Relaxed structures: In3GaTeSe3

In In3GaTeSe3, one Te atom in 4 was replaced by As, Sb or I. All runs used one cell of 32 atoms, in which the atoms and the lattice relaxed.

In3GaTeSe3 (P3m1), relaxed in PBE+D3(BJ) (GPAW):
{"group": "P3m1", "cell": {"a": 4.033, "c": 16.806}, "sites": [["Ga", "1b", "1/3", "2/3", 0.825], ["In", "1b", "1/3", "2/3", 0.6696], ["In", "1c", "2/3", "1/3", 0.1698], ["In", "1c", "2/3", "1/3", 0.3354], ["Se", "1b", "1/3", "2/3", 0.0931], ["Se", "1b", "1/3", "2/3", 0.4113], ["Se", "1c", "2/3", "1/3", 0.5934], ["Te", "1c", "2/3", "1/3", 0.9025]]}

As substituting for Te in In3GaTeSe3 (P3m1), 1 in 4, spin-polarized, relaxed in PBE+D3(BJ) (GPAW):
{"group": "P3m1", "cell": {"a": 8.073, "c": 16.483}, "sites": [["As", "1c", "2/3", "1/3", 0.9035], ["Ga", "1a", 0, 0, 0.8279], ["Ga", "3d", 0.5129, 0.0257, 0.8318], ["In", "1a", 0, 0, 0.6696], ["In", "1c", "2/3", "1/3", 0.1661], ["In", "1c", "2/3", "1/3", 0.335], ["In", "3d", 0.1669, 0.3338, 0.335], ["In", "3d", 0.167, 0.334, 0.1659], ["In", "3d", 0.501, 0.002, 0.6726], ["Se", "1a", 0, 0, 0.0891], ["Se", "1a", 0, 0, 0.4118], ["Se", "1c", "2/3", "1/3", 0.5926], ["Se", "3d", 0.1677, 0.3354, 0.5943], ["Se", "3d", 0.5, 0.0001, 0.4122], ["Se", "3d", 0.5004, 0.0008, 0.0883], ["Te", "3d", 0.1679, 0.3359, 0.9013]]}

Sb substituting for Te in In3GaTeSe3 (P3m1), 1 in 4, spin-polarized, relaxed in PBE+D3(BJ) (GPAW):
{"group": "P3m1", "cell": {"a": 8.119, "c": 16.507}, "sites": [["Ga", "1a", 0, 0, 0.8273], ["Ga", "3d", 0.5077, 0.0155, 0.8297], ["In", "1a", 0, 0, 0.669], ["In", "1c", "2/3", "1/3", 0.1677], ["In", "1c", "2/3", "1/3", 0.3362], ["In", "3d", 0.1669, 0.3338, 0.3355], ["In", "3d", 0.1669, 0.3338, 0.1666], ["In", "3d", 0.5002, 0.0005, 0.6708], ["Sb", "1c", "2/3", "1/3", 0.9107], ["Se", "1a", 0, 0, 0.0903], ["Se", "1a", 0, 0, 0.4113], ["Se", "1c", "2/3", "1/3", 0.5929], ["Se", "3d", 0.0004, 0.5002, 0.4119], ["Se", "3d", 0.1671, 0.3342, 0.5933], ["Se", "3d", 0.5007, 0.0013, 0.0901], ["Te", "3d", 0.168, 0.3361, 0.9003]]}

I substituting for Te in In3GaTeSe3 (P3m1), 1 in 4, relaxed in PBE+D3(BJ) (GPAW):
{"group": "P3m1", "cell": {"a": 8.102, "c": 16.719}, "sites": [["Ga", "1a", 0, 0, 0.8268], ["Ga", "3d", 0.0331, 0.5166, 0.8233], ["I", "1c", "2/3", "1/3", 0.8953], ["In", "1a", 0, 0, 0.6697], ["In", "1c", "2/3", "1/3", 0.1699], ["In", "1c", "2/3", "1/3", 0.3368], ["In", "3d", 0.0046, 0.5023, 0.666], ["In", "3d", 0.1669, 0.3337, 0.3365], ["In", "3d", 0.167, 0.3339, 0.1695], ["Se", "1a", 0, 0, 0.0927], ["Se", "1a", 0, 0, 0.4124], ["Se", "1c", "2/3", "1/3", 0.5947], ["Se", "3d", 0.1647, 0.3293, 0.5907], ["Se", "3d", 0.5001, 0.0001, 0.4128], ["Se", "3d", 0.5004, 0.0007, 0.0925], ["Te", "3d", 0.1644, 0.3288, 0.9093]]}
